Relaxed structures: Sr2CN2Cl2

Films of Sr2CN2Cl2 with (010) faces were cut to different thicknesses. Each has the bulk's composition, and bare surfaces. The in-plane lattice was held at the bulk's, and all atoms relaxed.

The (010) surface of Sr2CN2Cl2 (C2/m), 4.2 Å film, relaxed in PBEsol (VASP):
14
Lattice="7.1902 0 0 -1.373 9.5071 0 0 0 15.1155" pbc="T T F"
Cl 6.001 1.23 6.337
Cl -0.184 8.277 6.337
N 3.116 3.535 6.436
C 2.909 4.754 6.413
N 2.701 5.972 6.436
Sr 1.643 1.646 6.965
Sr 4.174 7.861 6.965
Sr 4.86 3.107 8.151
Sr 0.957 6.4 8.151
C 3.595 0 8.703
N 3.388 1.219 8.679
N 2.429 8.288 8.679
Cl 0.503 3.524 8.779
Cl 5.314 5.983 8.779

The (010) surface of Sr2CN2Cl2 (C2/m), 6.3 Å film, relaxed in PBEsol (VASP):
21
Lattice="7.1902 0 0 -1.373 9.5071 0 0 0 17.231" pbc="T T F"
Cl 5.833 1.202 6.337
Cl -0.016 8.305 6.337
Sr 1.515 1.693 6.632
N 3.112 3.534 6.623
C 2.909 4.754 6.603
N 2.706 5.973 6.623
Sr 4.303 7.814 6.632
C 3.595 0 8.615
N 2.902 1.02 8.615
Sr 4.621 2.999 8.615
Cl 0.354 3.442 8.615
Cl 5.463 6.065 8.615
Sr 1.197 6.508 8.615
N 2.916 8.487 8.615
Sr 1.515 1.693 10.599
N 3.112 3.534 10.608
C 2.909 4.754 10.628
N 2.706 5.973 10.608
Sr 4.303 7.814 10.599
Cl 5.833 1.202 10.894
Cl -0.016 8.305 10.894

The (010) surface of Sr2CN2Cl2 (C2/m), 8.5 Å film, relaxed in PBEsol (VASP):
28
Lattice="7.1902 0 0 -1.373 9.5071 0 0 0 19.3465" pbc="T T F"
Cl 5.87 1.202 6.353
Cl -0.053 8.305 6.353
N 3.119 3.535 6.549
C 2.909 4.754 6.53
N 2.698 5.972 6.549
Sr 1.536 1.688 6.776
Sr 4.281 7.819 6.776
Sr 4.738 3.014 8.428
Sr 1.079 6.493 8.428
C 3.595 0 8.717
N 2.999 1.082 8.718
Cl 0.481 3.518 8.704
Cl 5.337 5.989 8.704
N 2.818 8.426 8.718
Cl 6.023 1.236 10.642
N 3.505 3.672 10.629
C 2.909 4.754 10.629
N 2.312 5.835 10.629
Cl -0.206 8.271 10.642
Sr 1.766 1.739 10.918
Sr 4.051 7.768 10.918
Sr 4.967 3.066 12.57
Sr 0.85 6.441 12.57
C 3.595 0 12.817
N 3.385 1.219 12.797
N 2.432 8.288 12.797
Cl 0.633 3.552 12.994
Cl 5.184 5.955 12.994

The (010) surface of Sr2CN2Cl2 (C2/m), 10.6 Å film, relaxed in PBEsol (VASP):
35
Lattice="7.1902 0 0 -1.373 9.5071 0 0 0 21.4619" pbc="T T F"
Cl 5.868 1.209 6.364
Cl -0.051 8.299 6.364
N 3.146 3.54 6.583
C 2.909 4.754 6.564
N 2.671 5.967 6.583
Sr 1.55 1.695 6.689
Sr 4.267 7.813 6.689
Sr 4.714 3.013 8.524
Sr 1.103 6.494 8.524
C 3.595 0 8.648
N 2.976 1.067 8.646
Cl 0.46 3.504 8.638
Cl 5.357 6.003 8.638
N 2.841 8.44 8.646
Cl 5.892 1.23 10.731
Sr 1.637 1.739 10.731
N 3.432 3.632 10.731
C 2.909 4.754 10.731
N 2.386 5.875 10.731
Sr 4.18 7.768 10.731
Cl -0.075 8.277 10.731
C 3.595 0 12.814
N 2.976 1.067 12.815
Cl 0.46 3.504 12.824
Cl 5.357 6.003 12.824
N 2.841 8.44 12.815
Sr 4.714 3.013 12.938
Sr 1.103 6.494 12.938
Sr 1.55 1.695 14.773
Sr 4.267 7.813 14.773
N 3.146 3.54 14.878
C 2.909 4.754 14.898
N 2.671 5.967 14.878
Cl 5.868 1.209 15.098
Cl -0.051 8.299 15.098
